Relaxed structures: PtSi

The outermost plane of Si on both faces of a (100) film of PtSi was replaced by Al or Ge. The film has 16 atoms in its cell. They relaxed, at the in-plane lattice that an earlier step gave it.

A (100) film of PtSi, about 11 Å thick, relaxed in PBEsol (GPAW):
16
Lattice="3.6055 0 0 0 5.9107 0 0 0 23.3497" pbc="T T F"
Si 2.704 5.392 6.586
Pt 0.901 4.084 7.439
Pt 2.704 1.714 7.525
Si 0.901 0.472 8.386
Si 2.704 3.469 9.218
Pt 2.704 1.166 10.328
Pt 0.901 4.832 10.256
Si 0.901 2.515 11.219
Si 2.704 5.471 12.131
Pt 0.901 4.121 13.022
Pt 2.704 1.876 13.094
Si 0.901 0.514 14.132
Si 2.704 3.427 14.964
Pt 0.901 4.67 15.824
Pt 2.704 1.128 15.911
Si 0.901 2.436 16.764

A (100) film of PtSi, about 11 Å thick, with Al for the outermost Si, relaxed in PBEsol (GPAW):
16
Lattice="3.6055 0 0 0 5.9107 0 0 0 23.1293" pbc="T T F"
Al 2.704 5.303 6.431
Pt 2.704 1.73 7.419
Pt 0.901 3.984 7.435
Si 0.901 0.462 8.205
Si 2.704 3.503 9.137
Pt 0.901 4.886 10.145
Pt 2.704 1.226 10.226
Si 0.901 2.548 11.133
Si 2.704 5.503 11.996
Pt 0.901 4.182 12.903
Pt 2.704 1.931 12.984
Si 0.901 0.548 13.993
Si 2.704 3.418 14.924
Pt 2.704 1.029 15.694
Pt 0.901 4.685 15.71
Al 0.901 2.347 16.698

A (100) film of PtSi, about 11 Å thick, with Ge for the outermost Si, relaxed in PBEsol (GPAW):
16
Lattice="3.6055 0 0 0 5.9107 0 0 0 23.1293" pbc="T T F"
Ge 2.704 5.343 6.284
Pt 2.704 1.71 7.444
Pt 0.901 3.968 7.39
Si 0.901 0.408 8.218
Si 2.704 3.519 9.095
Pt 2.704 1.23 10.21
Pt 0.901 4.895 10.178
Si 0.901 2.57 11.11
Si 2.704 5.525 12.019
Pt 0.901 4.185 12.919
Pt 2.704 1.94 12.952
Si 0.901 0.563 14.034
Si 2.704 3.364 14.911
Pt 2.704 1.012 15.739
Pt 0.901 4.666 15.685
Ge 0.901 2.387 16.845
